Relaxed structures: CoPt3

Films of CoPt3 with (110) faces were cut to different thicknesses. Each has the bulk's composition, and bare surfaces. Indices refer to the conventional cell of the ordered crystal (P4/mmm). On the cubic axes of the simpler crystal in which Co and Pt aren't told apart, (110) is of the type {100}. The in-plane lattice was held at the bulk's, and all atoms relaxed.

CoPt3 (P4/mmm), spin-polarized, relaxed in r2SCAN (VASP):
{"group": "P4/mmm", "cell": {"a": 2.729, "c": 7.707}, "sites": [["Co", "1a", 0, 0, 0], ["Pt", "1b", 0, 0, 0.5], ["Pt", "2h", 0.5, 0.5, 0.2311]]}

The (110) surface of CoPt3 (P4/mmm), 3.8 Å film, spin-polarized, relaxed in r2SCAN (VASP):
8
Lattice="7.7068 0 0 0 3.8599 0 0 0 14.9186" pbc="T T F"
Pt 1.828 0 6.547
Pt 5.879 0 6.547
Pt 3.853 1.93 6.507
Co 0 1.93 6.585
Co 0 0 8.334
Pt 3.853 0 8.412
Pt 1.828 1.93 8.371
Pt 5.879 1.93 8.371

The (110) surface of CoPt3 (P4/mmm), 3.8 Å film, spin-polarized, relaxed in PBEsol (VASP):
8
Lattice="7.6001 0 0 0 3.8369 0 0 0 14.9186" pbc="T T F"
Pt 1.837 0 6.541
Pt 5.763 0 6.541
Pt 3.8 1.918 6.491
Co 0 1.918 6.697
Co 0 0 8.221
Pt 3.8 0 8.428
Pt 1.837 1.918 8.377
Pt 5.763 1.918 8.377

The (110) surface of CoPt3 (P4/mmm), 5.8 Å film, spin-polarized, relaxed in r2SCAN (VASP):
12
Lattice="7.7068 0 0 0 3.8599 0 0 0 16.8371" pbc="T T F"
Pt 1.836 0 6.538
Pt 5.871 0 6.538
Pt 3.853 1.93 6.5
Co 0 1.93 6.572
Co 0 0 8.419
Pt 3.853 0 8.419
Pt 1.772 1.93 8.419
Pt 5.934 1.93 8.419
Pt 1.836 0 10.299
Pt 5.871 0 10.299
Co 0 1.93 10.265
Pt 3.853 1.93 10.338

The (110) surface of CoPt3 (P4/mmm), 5.8 Å film, spin-polarized, relaxed in PBEsol (VASP):
12
Lattice="7.6001 0 0 0 3.8369 0 0 0 16.8371" pbc="T T F"
Pt 3.8 1.918 6.508
Pt 1.793 0 6.55
Pt 5.807 0 6.55
Co 0 1.918 6.633
Co 0 0 8.419
Pt 3.8 0 8.419
Pt 1.764 1.918 8.419
Pt 5.836 1.918 8.419
Co 0 1.918 10.204
Pt 1.793 0 10.287
Pt 5.807 0 10.287
Pt 3.8 1.918 10.329

The (110) surface of CoPt3 (P4/mmm), 7.7 Å film, spin-polarized, relaxed in r2SCAN (VASP):
16
Lattice="7.7068 0 0 0 3.8599 0 0 0 18.7557" pbc="T T F"
Pt 1.835 0 6.526
Pt 5.871 0 6.526
Pt 3.853 1.93 6.5
Co 0 1.93 6.586
Co 0 0 8.369
Pt 3.853 0 8.417
Pt 1.774 1.93 8.422
Pt 5.933 1.93 8.422
Pt 1.774 0 10.333
Pt 5.933 0 10.333
Pt 3.853 1.93 10.339
Co 0 1.93 10.386
Co 0 0 12.169
Pt 1.835 1.93 12.23
Pt 5.871 1.93 12.23
Pt 3.853 0 12.256

The (110) surface of CoPt3 (P4/mmm), 7.7 Å film, spin-polarized, relaxed in PBEsol (VASP):
16
Lattice="7.6001 0 0 0 3.8369 0 0 0 18.7557" pbc="T T F"
Pt 1.808 0 6.548
Pt 5.792 0 6.548
Pt 3.8 1.918 6.517
Co 0 1.918 6.657
Co 0 0 8.332
Pt 3.8 0 8.426
Pt 1.75 1.918 8.436
Pt 5.85 1.918 8.436
Pt 1.75 0 10.32
Pt 5.85 0 10.32
Pt 3.8 1.918 10.33
Co 0 1.918 10.424
Co 0 0 12.098
Pt 3.8 0 12.238
Pt 1.808 1.918 12.208
Pt 5.792 1.918 12.208
